Sc2BN3 (C2/m)

Sc2BN3 was built from Sc2AlN3 (C2/m; itself made from ScN by substitution) by replacing Al by B.

Method
The geometry is from LDA (VASP, 520 eV cutoff) under symmetry constraints. Values from the machine-learned potential PET-OMAD-S follow a separate relaxation.

Computing times, on virtual CPUs of a shared server
Method | k-points | One run
LDA (VASP) | 8×8×3 | 6.9 min on 1 CPU
PET-OMAD-S | n/a | under 1 s on 1 CPU
One run is the wall time to compute the 12-atom cell from scratch, at fixed geometry with those k-points, plus any analysis of its bands, orbitals and charges, which differs between methods.

A machine-learned potential finds that this structure, once disturbed, distorts and gains at least 454 meV per atom.

Structure
data_Sc2BN3
_symmetry_space_group_name_H-M 'C2/m'
_symmetry_Int_Tables_number 12
_cell_length_a 10.233
_cell_length_b 2.91
_cell_length_c 8.917
_cell_angle_alpha 90
_cell_angle_beta 116.24
_cell_angle_gamma 90
loop_
_atom_site_label
_atom_site_fract_x
_atom_site_fract_y
_atom_site_fract_z
N1 0 0 0
N2 0.2918 0 0.1186
N3 0.3362 0 0.6579
N4 0 0 0.5
B1 0.7015 0 0.0502
Sc1 0.0104 0 0.2322
Sc2 0.3334 0 0.4178

Sc has 6 N at 2.03 to 2.51 Å; B has 3 N at 1.54 to 1.69 Å.

Properties
Formation energy (eV/atom): LDA gives −1.228, PET-OMAD-S gives −1.039
Volume per atom (Å³): LDA gives 9.92, PET-OMAD-S gives 10.14
Bulk modulus (GPa): PET-OMAD-S gives 134

It has no band gap in LDA.

Stability
At 0 K, PET-OMAD-S finds it unstable, with imaginary vibration at the zone centre (down to 463i cm⁻¹).